Relaxed structures: CsNa2Bi

Hydrostatic pressure was applied to CsNa2Bi. The atoms and the lattice relaxed at each pressure.

CsNa2Bi (Pmmn), relaxed in LDA (VASP):
{"group": "Pmmn", "origin": 2, "cell": {"a": 5.347, "b": 7.483, "c": 7.443}, "sites": [["Bi", "2b", 0.25, 0.75, 0.7045], ["Cs", "2a", 0.25, 0.25, 0.9074], ["Na", "4e", 0.25, 0.0339, 0.3901]]}

CsNa2Bi (Pmmn), relaxed in optB88-vdW (SIESTA):
{"group": "Pmmn", "origin": 2, "cell": {"a": 5.494, "b": 7.651, "c": 7.636}, "sites": [["Bi", "2b", 0.25, 0.75, 0.7028], ["Cs", "2a", 0.25, 0.25, 0.9083], ["Na", "4e", 0.25, 0.0346, 0.3908]]}

CsNa2Bi (started in Pmmn), at 1.5 GPa, relaxed in HSE06 (our DFT code):
{"group": "Immm", "cell": {"a": 5.657, "b": 5.668, "c": 8.004}, "sites": [["Bi", "2b", 0, 0.5, 0.5], ["Cs", "2d", 0, 0.5, 0], ["Na", "4i", 0, 0, 0.2496]]}

CsNa2Bi (Pmmn), at 1.5 GPa, relaxed in PBEsol (our DFT code):
{"group": "Pmmn", "origin": 2, "cell": {"a": 5.607, "b": 7.925, "c": 5.602}, "sites": [["Bi", "2b", 0.25, 0.75, 0.7499], ["Cs", "2a", 0.25, 0.25, 0.7502], ["Na", "4e", 0.25, 0.5003, 0.2502]]}

CsNa2Bi (Pmmn), at 1.5 GPa, relaxed in r2SCAN (our DFT code):
{"group": "Pmmn", "origin": 2, "cell": {"a": 5.656, "b": 7.999, "c": 5.659}, "sites": [["Bi", "2b", 0.25, 0.75, 0.7499], ["Cs", "2a", 0.25, 0.25, 0.7499], ["Na", "4e", 0.25, 0, 0.2499]]}

CsNa2Bi (started in Pmmn), at 1.5 GPa, relaxed in r2SCAN+SOC (our DFT code):
{"group": "Immm", "cell": {"a": 5.658, "b": 5.661, "c": 8.002}, "sites": [["Bi", "2b", 0, 0.5, 0.5], ["Cs", "2d", 0, 0.5, 0], ["Na", "4i", 0, 0, 0.2499]]}

CsNa2Bi (Pmmn), at 3 GPa, relaxed in HSE06 (our DFT code):
{"group": "Pmmn", "origin": 2, "cell": {"a": 5.548, "b": 7.849, "c": 5.559}, "sites": [["Bi", "2b", 0.25, 0.75, 0.75], ["Cs", "2a", 0.25, 0.25, 0.7499], ["Na", "4e", 0.25, 0.0004, 0.2499]]}

CsNa2Bi (Pmmn), at 3 GPa, relaxed in PBEsol (our DFT code):
{"group": "Pmmn", "origin": 2, "cell": {"a": 5.497, "b": 7.779, "c": 5.505}, "sites": [["Bi", "2b", 0.25, 0.75, 0.7501], ["Cs", "2a", 0.25, 0.25, 0.7496], ["Na", "4e", 0.25, 0.0003, 0.2496]]}

CsNa2Bi (Pmmn), at 3 GPa, relaxed in r2SCAN (our DFT code):
{"group": "Pmmn", "origin": 2, "cell": {"a": 5.546, "b": 7.848, "c": 5.554}, "sites": [["Bi", "2b", 0.25, 0.75, 0.7499], ["Cs", "2a", 0.25, 0.25, 0.7501], ["Na", "4e", 0.25, 0.0006, 0.25]]}

CsNa2Bi (Pmmn), at 3 GPa, relaxed in r2SCAN+SOC (our DFT code):
{"group": "Pmmn", "origin": 2, "cell": {"a": 5.546, "b": 7.847, "c": 5.553}, "sites": [["Bi", "2b", 0.25, 0.75, 0.75], ["Cs", "2a", 0.25, 0.25, 0.7498], ["Na", "4e", 0.25, 0.0003, 0.2498]]}

CsNa2Bi (started in Pmmn), at 6 GPa, relaxed in HSE06 (our DFT code):
{"group": "Immm", "cell": {"a": 5.392, "b": 5.396, "c": 7.624}, "sites": [["Bi", "2b", 0, 0.5, 0.5], ["Cs", "2d", 0, 0.5, 0], ["Na", "4i", 0, 0, 0.2499]]}

CsNa2Bi (Pmmn), at 6 GPa, relaxed in PBEsol (our DFT code):
{"group": "Pmmn", "origin": 2, "cell": {"a": 5.343, "b": 7.557, "c": 5.347}, "sites": [["Bi", "2b", 0.25, 0.75, 0.7502], ["Cs", "2a", 0.25, 0.25, 0.75], ["Na", "4e", 0.25, 0.0001, 0.25]]}

CsNa2Bi (started in Pmmn), at 6 GPa, relaxed in r2SCAN (our DFT code):
{"group": "Immm", "cell": {"a": 5.394, "b": 5.395, "c": 7.625}, "sites": [["Bi", "2d", 0, 0.5, 0], ["Cs", "2b", 0, 0.5, 0.5], ["Na", "4i", 0, 0, 0.25]]}

CsNa2Bi (started in Pmmn), at 6 GPa, relaxed in LDA (VASP):
{"group": "Immm", "cell": {"a": 5.28, "b": 5.283, "c": 7.465}, "sites": [["Bi", "2b", 0, 0.5, 0.5], ["Cs", "2d", 0, 0.5, 0], ["Na", "4i", 0, 0, 0.2499]]}

CsNa2Bi (started in Pmmn), at 6 GPa, relaxed in r2SCAN+SOC (our DFT code):
{"group": "Immm", "cell": {"a": 5.39, "b": 5.392, "c": 7.623}, "sites": [["Bi", "2b", 0, 0.5, 0.5], ["Cs", "2d", 0, 0.5, 0], ["Na", "4i", 0, 0, 0.25]]}

CsNa2Bi (started in Pmmn), at 6 GPa, relaxed in optB88-vdW (SIESTA):
{"group": "Immm", "cell": {"a": 5.39, "b": 5.392, "c": 7.623}, "sites": [["Bi", "2b", 0, 0.5, 0.5], ["Cs", "2d", 0, 0.5, 0], ["Na", "4i", 0, 0, 0.25]]}
